Relaxed structures: KHF2

In KHF2, one K atom in 8 was replaced by Ca or Rb. All runs used one cell of 32 atoms, in which the atoms and the lattice relaxed.

Ca substituting for K in KHF2 (I4/mcm), 1 in 8, relaxed in r2SCAN (VASP):
{"group": "I422", "cell": {"a": 7.886, "c": 13.885}, "sites": [["Ca", "2b", 0, 0, 0.5], ["F", "16k", 0.103, 0.2256, 0.6003], ["F", "16k", 0.109, 0.2532, 0.1234], ["H", "16k", 0.2363, 0.2524, 0.3872], ["K", "2a", 0, 0, 0], ["K", "4c", 0, 0.5, 0], ["K", "4d", 0, 0.5, 0.25], ["K", "4e", 0, 0, 0.2492]]}

Ca substituting for K in KHF2 (I4/mcm), 1 in 8, relaxed in PBEsol (GPAW):
{"group": "I422", "cell": {"a": 7.914, "c": 13.899}, "sites": [["Ca", "2b", 0, 0, 0.5], ["F", "16k", 0.1038, 0.2237, 0.6], ["F", "16k", 0.1082, 0.2546, 0.1243], ["H", "16k", 0.2345, 0.2521, 0.3872], ["K", "2a", 0, 0, 0], ["K", "4c", 0, 0.5, 0], ["K", "4d", 0, 0.5, 0.25], ["K", "4e", 0, 0, 0.2487]]}

Ca substituting for K in KHF2 (I4/mcm), 1 in 8, relaxed in LDA (SIESTA):
{"group": "I422", "cell": {"a": 7.629, "c": 13.317}, "sites": [["Ca", "2b", 0, 0, 0.5], ["F", "16k", 0.0972, 0.2278, 0.6046], ["F", "16k", 0.1019, 0.2529, 0.1241], ["H", "16k", 0.2374, 0.2517, 0.3847], ["K", "2a", 0, 0, 0], ["K", "4c", 0, 0.5, 0], ["K", "4d", 0, 0.5, 0.25], ["K", "4e", 0, 0, 0.2477]]}

Rb substituting for K in KHF2 (I4/mcm), 1 in 8, relaxed in PBEsol (GPAW):
{"group": "I422", "cell": {"a": 7.983, "c": 13.609}, "sites": [["F", "16k", 0.1056, 0.2495, 0.1238], ["F", "16k", 0.1072, 0.2547, 0.6296], ["H", "16k", 0.247, 0.2488, 0.8731], ["K", "2a", 0, 0, 0], ["K", "4c", 0, 0.5, 0], ["K", "4d", 0, 0.5, 0.25], ["K", "4e", 0, 0, 0.2482], ["Rb", "2b", 0, 0, 0.5]]}

Rb substituting for K in KHF2 (I4/mcm), 1 in 8, relaxed in LDA (SIESTA):
{"group": "I422", "cell": {"a": 7.69, "c": 13.127}, "sites": [["F", "16k", 0.0992, 0.2498, 0.124], ["F", "16k", 0.1027, 0.2549, 0.6298], ["H", "16k", 0.2468, 0.248, 0.8729], ["K", "2a", 0, 0, 0], ["K", "4c", 0, 0.5, 0], ["K", "4d", 0, 0.5, 0.25], ["K", "4e", 0, 0, 0.2488], ["Rb", "2b", 0, 0, 0.5]]}
